Relaxed structures: Ta2VC3

In Ta2VC3, one Ta atom in 10 was replaced by Ti, Mo or Pb. All runs used one cell of 30 atoms, in which the atoms and the lattice relaxed.

Ta2VC3 (C2/m), relaxed in PBEsol:
{"group": "C2/m", "cell": {"a": 5.336, "b": 9.217, "c": 3.078, "beta": 125.17}, "sites": [["C", "2d", 0, 0.5, 0.5], ["C", "4h", 0, 0.1617, 0.5], ["Ta", "4g", 0, 0.3347, 0], ["V", "2a", 0, 0, 0]]}

Ti substituting for Ta in Ta2VC3 (C2/m), 1 in 10, relaxed in PBEsol:
30
Lattice="4.6067 2.1755 -4.5948 4.6067 2.1755 4.5948 6.1442 -4.3549 0" pbc="T T T"
C 9.215 -2.183 -3.109
Ta 6.126 -0.017 -3.065
Ta 9.215 -0.002 -3.083
C 6.142 2.175 -3.111
Ta 7.666 -2.17 -1.53
Ta 10.748 -2.172 -1.516
C 4.608 -0.022 -1.483
C 7.678 0.002 -1.482
C 10.751 -0.007 -1.482
Ta 7.681 2.167 -1.516
V 6.117 -4.289 -0.011
C 6.131 -2.183 -0.014
C 9.214 -2.194 -0.002
V 3.099 -0.067 -0.011
V 6.115 -0.079 -0.012
V 9.215 -0.002 0.029
V 12.314 0.074 -0.012
C 6.142 2.175 0.002
C 9.215 2.189 -0.002
Ta 7.697 -2.163 1.53
Ta 10.744 -2.159 1.529
C 4.607 0.003 1.486
C 7.692 -0.002 1.494
C 10.737 -0.003 1.494
Ta 7.685 2.154 1.529
C 9.214 -2.158 3.111
Ta 6.156 -0.01 3.065
Ti 9.215 -0.002 3.071
C 6.142 2.175 3.116
C 7.692 0.002 4.58

Mo substituting for Ta in Ta2VC3 (C2/m), 1 in 10, relaxed in PBEsol:
30
Lattice="4.6142 2.1725 -4.6016 4.6142 2.1725 4.6016 6.1564 -4.3538 0" pbc="T T T"
C 7.681 0.003 -4.594
C 9.226 -2.18 -3.11
Ta 6.135 -0.018 -3.078
Ta 9.231 -0.005 -3.1
C 6.153 2.172 -3.125
Ta 7.673 -2.17 -1.537
Ta 10.766 -2.159 -1.519
C 4.617 -0.006 -1.493
C 7.691 -0.003 -1.485
C 10.771 -0.008 -1.485
Ta 7.695 2.149 -1.519
C 6.167 -2.186 0.007
C 9.234 -2.188 -0.004
V 6.074 -0.064 -0.047
V 3.123 -0.037 -0.009
V 12.388 0.053 -0.047
C 6.153 2.172 0.005
C 9.228 2.178 -0.004
V 9.231 -0.005 0.071
Ta 7.712 -2.165 1.523
Ta 10.762 -2.167 1.536
C 4.621 -0.003 1.492
C 7.693 -0.003 1.482
C 10.768 -0.008 1.482
Ta 7.699 2.156 1.536
C 9.231 -2.177 3.109
Ta 6.174 -0.013 3.065
Mo 9.231 -0.005 3.135
C 6.153 2.172 3.123
V 10.724 -2.146 4.592

Pb substituting for Ta in Ta2VC3 (C2/m), 1 in 10, relaxed in PBEsol:
30
Lattice="4.6539 2.2016 -4.6355 4.6539 2.2016 4.6355 6.2139 -4.4218 0" pbc="T T T"
C 7.686 0.018 -4.58
V 4.676 2.114 -4.575
C 9.322 -2.211 -3.149
Ta 6.196 0.014 -3.076
Ta 9.313 -0.011 -3.087
C 6.206 2.2 -3.124
Ta 7.807 -2.228 -1.534
Ta 10.856 -2.167 -1.55
C 7.733 -0.031 -1.502
C 10.893 0.009 -1.502
C 4.624 0.087 -1.483
Ta 7.77 2.145 -1.55
V 9.313 -0.011 -0.112
C 9.316 -2.183 0.011
V 12.47 -0.19 -0.009
V 6.156 0.168 -0.009
C 6.206 2.2 -0.009
C 9.31 2.16 0.011
C 6.287 -2.242 0.056
V 3.082 0.084 0.061
C 7.677 -0.009 1.418
C 10.949 -0.014 1.418
C 4.65 -0.013 1.487
Ta 4.655 2.187 1.529
Ta 7.757 2.212 1.529
Ta 7.776 -2.238 1.559
Ta 6.165 0.005 3.101
Pb 9.313 -0.011 3.1
C 6.206 2.2 3.146
C 9.348 -2.311 3.153
